Relaxed structures: FeNiGeSi

In FeNiGeSi, every Ni atom was replaced by Co, Pd or Pt. Each began in the structure of FeNiGeSi, and the atoms and the lattice relaxed within its symmetry.

FePdGeSi (P21), held on the lattice of FeNiGeSi, relaxed in PBE (VASP):
{"group": "P2_1", "cell": {"a": 4.545, "b": 4.594, "c": 4.566, "beta": 91.1}, "sites": [["Fe", "2a", 0.3543, 0.1516, 0.6163], ["Ge", "2a", 0.1693, 0.6502, 0.5769], ["Pd", "2a", 0.1447, 0.8607, 0.09], ["Si", "2a", 0.3613, 0.3375, 0.1085]]}
